Computed properties of Cu2C (Pnnm)

The starting structure is that of Fe2C (Pnnm), with Fe replaced by Cu.

PBEsol: plane-wave DFT (GPAW), gave the structure

Computing times, on virtual CPUs of a shared Intel Xeon server
Method | k-points | One run
PBEsol (GPAW) | 8×9×11 | 2.3 min on 2 CPUs
r2SCAN (VASP) | 8×9×11 | not given
One run is the wall time to compute the 6-atom cell from scratch, at fixed geometry with those k-points, plus any analysis of its bands, orbitals and charges, which differs between methods.

A machine-learned potential finds that this structure, once disturbed, distorts and gains at least 46 meV per atom. The formation energy's elemental references include diamond-cubic C. The density of states is a broadened average over interpolated bands, and can be 20% or more from the value at the Fermi level itself.

The crystal is orthorhombic, Pnnm (No. 58), with a = 4.126 Å, b = 4.684 Å, c = 3.268 Å. Its sites are C 2a (0, 0, 0); Cu 4g (0.641, 0.271, 0).

Property | PBEsol
Formation energy (eV/atom) | 0.889
Volume per atom (Å³) | 10.52
Density of states at E_F (states/eV per atom) | 0.48

It has no band gap in PBEsol.

The machine-learned potential PET-MAD-S 1.6 relaxes the crystal into a higher symmetry, or very nearly so. In PBEsol it is unstable against its elements.